Relaxed structures: TiTaRu2

Films of TiTaRu2 with (110) faces were cut to different thicknesses. Each has the bulk's composition, and bare surfaces. The in-plane lattice was held at the bulk's, and all atoms relaxed.

TiTaRu2 (P4/mmm), relaxed in r2SCAN (VASP):
{"group": "P4/mmm", "cell": {"a": 3.097, "c": 6.288}, "sites": [["Ru", "2g", 0, 0, 0.2418], ["Ta", "1d", 0.5, 0.5, 0.5], ["Ti", "1c", 0.5, 0.5, 0]]}

The (110) surface of TiTaRu2 (P4/mmm), 4.3 Å film, relaxed in r2SCAN (VASP):
8
Lattice="6.2844 0 0 0 4.3812 0 0 0 15.171" pbc="T T F"
Ti 0 0 6.519
Ta 3.142 0 6.503
Ru 1.575 2.191 6.636
Ru 4.71 2.191 6.636
Ru 1.575 0 8.535
Ru 4.71 0 8.535
Ti 0 2.191 8.652
Ta 3.142 2.191 8.668

The (110) surface of TiTaRu2 (P4/mmm), 6.5 Å film, relaxed in r2SCAN (VASP):
12
Lattice="6.2844 0 0 0 4.3812 0 0 0 17.3421" pbc="T T F"
Ti 0 0 6.421
Ta 3.142 0 6.427
Ru 1.57 2.191 6.616
Ru 4.715 2.191 6.616
Ru 1.565 0 8.671
Ru 4.72 0 8.671
Ti 0 2.191 8.671
Ta 3.142 2.191 8.671
Ru 1.57 2.191 10.726
Ru 4.715 2.191 10.726
Ti 0 0 10.921
Ta 3.142 0 10.915

The (110) surface of TiTaRu2 (P4/mmm), 8.7 Å film, relaxed in r2SCAN (VASP):
16
Lattice="6.2844 0 0 0 4.3812 0 0 0 19.5131" pbc="T T F"
Ti 0 0 6.366
Ta 3.142 0 6.381
Ru 1.57 2.191 6.617
Ru 4.714 2.191 6.617
Ru 1.561 0 8.646
Ru 4.723 0 8.646
Ti 0 2.191 8.61
Ta 3.142 2.191 8.614
Ti 0 0 10.903
Ta 3.142 0 10.899
Ru 1.561 2.191 10.867
Ru 4.723 2.191 10.867
Ru 1.57 0 12.896
Ru 4.714 0 12.896
Ti 0 2.191 13.148
Ta 3.142 2.191 13.132
